Crystal record: La2AgAuO4 (P-1)

La2AgAuO4 was derived from LaAuS2 (Pc) by replacing S by O, then making a 1 + 1 superlattice of Au and Ag (001) planes (on the ordered crystal's own axes).

Structure relaxed by HSE06 in the program VASP. Also run on that structure: the hybrid DD-RSH-CAM (VASP). Relaxed separately: r2SCAN (VASP) and the machine-learned potential SevenNet-0+D3(BJ).

Computing times, on virtual CPUs of a shared Intel Xeon server
Method | k-points | One run
HSE06 (VASP) | 4×4×2 | 8.1 min on 16 CPUs
r2SCAN (VASP) | 7×6×3 | 5.3 min on 4 CPUs
mBJ (VASP) | 7×6×3 | 15 min on 1 CPU
DD-RSH-CAM (VASP) | 4×3×2 | 3.9 min on 8 CPUs
SevenNet-0+D3(BJ) | n/a | under 1 s on 1 CPU
One run is the wall time to compute the 8-atom cell from scratch, at fixed geometry with those k-points, plus any analysis of its bands, orbitals and charges, which differs between methods. One run of DD-RSH-CAM (VASP) leaves out the run for its permittivity. Semilocal runs correct the energies, forces and stresses of HSE06 (VASP) for a coarse k-mesh, and a single run's time leaves them out.

The DD-RSH-CAM k-mesh misses a band edge, which was reached by a step of 0.16 eV along the r2SCAN bands. DD-RSH-CAM is a range-separated dielectric-dependent hybrid on PBE, with full exact exchange at short range and a share 1/ε∞ at long range. Its range is here the published mean, and isn't fitted. By the cell's electronic permittivity in PBEsol, 1/ε∞ is 18.2%. The HSE06 k-mesh is coarse, which can put its gap about 0.05 eV off.

Property | Method and value
Band gap (eV) | HSE06 gives 2.99, r2SCAN gives 2.08, DD-RSH-CAM gives 3.82
Formation energy (eV/atom) | HSE06 gives −2.292, r2SCAN gives −2.423, SevenNet-0+D3(BJ) gives −2.228
Volume per atom (Å³) | HSE06 gives 18.31, r2SCAN gives 18.26, SevenNet-0+D3(BJ) gives 18.06
Bulk modulus (GPa) | SevenNet-0+D3(BJ) gives 96
Harmonic-mean electron mass (m_e) | r2SCAN gives 0.618
Harmonic-mean hole mass (m_e) | r2SCAN gives 0.85

In HSE06 the gap is nearly direct; the valence edge is mainly O p, Ag d and Au d.

At 0 K, SevenNet-0+D3(BJ) finds no imaginary vibration in a supercell of 32 atoms.

The crystal is triclinic, P-1 (No. 2), with a = 3.851 Å, b = 4.440 Å, c = 8.577 Å, α = 92.0°, β = 91.5°, γ = 91.6°. Its sites are O 2i (0.263, 0.756, 0.322), 2i (0.752, 0.252, 0.036); La 2i (0.242, 0.240, 0.861); Ag 1g (0, 1/2, 1/2); Au 1f (1/2, 0, 1/2). La has 6 O at 2.39 to 2.50 Å.